Relaxed structures: PbTiO3

One point defect at a time was put into PbTiO3: O vacancy (next to 1 Ti); Ti vacancy; Pb-on-Ti antisite. The perfect cell has 30 atoms. Its lattice was held, and the atoms relaxed.

A neutral Ti vacancy in PbTiO3 (P4mm), 30-atom cell, relaxed in PBEsol (VASP):
29
Lattice="-4.1907 5.4803 0 -4.1907 0 -5.4803 -8.3813 -2.7402 2.7402" pbc="T T T"
Pb -4.573 -0.087 -5.229
O -10.044 3.706 -4.09
O -6.585 4.27 -4.125
O -6.297 1.63 -4.027
O -9.056 0.296 -3.734
Pb -8.521 2.393 -2.886
Ti -10.834 -0.076 -2.767
Ti -2.218 0.025 -2.735
Pb -12.813 2.727 -2.712
Pb -4.922 2.624 -2.626
O -4.018 0.403 -2.325
O -12.607 0.161 -2.092
O -10.233 1.426 -1.414
O -6.306 4.072 -1.36
O -10.368 -1.301 -1.271
O -6.613 -1.378 -1.059
O -6.326 1.484 -1.147
O -3.933 2.659 -0.582
Pb -5.04 -0.067 -0.383
Pb -8.578 -0.054 -0.082
Ti -2.172 2.721 -0.113
O -12.596 2.139 -0.01
Ti -10.785 2.558 0.002
Ti -6.793 2.857 0.146
O -8.578 3.379 0.126
O -9.97 -1.363 1.428
O -10.071 1.414 1.396
O -7.175 1.383 1.365
O -6.907 -1.49 1.578

A neutral Pb-on-Ti antisite in PbTiO3 (P4mm), 30-atom cell, relaxed in PBEsol (VASP):
30
Lattice="-4.1907 5.4803 0 -4.1907 0 -5.4803 -8.3813 -2.7402 2.7402" pbc="T T T"
O -6.125 1.449 -4.189
O -10.329 4.031 -4.181
O -12.613 0.048 -2.788
Pb -4.609 2.819 -2.761
Ti -10.83 0.006 -2.746
O -8.63 -0.003 -2.737
Pb -6.568 -0.002 -2.738
O -4.207 -0.027 -2.713
Ti -2.436 -0.005 -2.735
Pb -8.86 2.656 -2.746
Pb -13.107 2.752 -2.728
O -10.55 -1.376 -1.364
O -14.646 1.397 -1.384
O -6.263 4.118 -1.378
O -10.539 1.355 -1.343
O -6.138 1.441 -1.291
O -10.348 4.024 -1.284
Pb -0.419 0.021 -0.079
Pb -8.916 -0.012 -0.012
Ti -10.832 2.722 0.018
O -8.407 2.715 0.025
Ti -6.638 2.743 -0.003
O -4.167 2.713 0.027
O -12.622 2.757 -0.017
Ti -2.405 2.762 -0.022
Pb -4.669 0.006 0.085
O -10.455 -1.356 1.343
O -6.348 -1.397 1.385
O -10.488 1.377 1.363
O -6.3 1.369 1.371
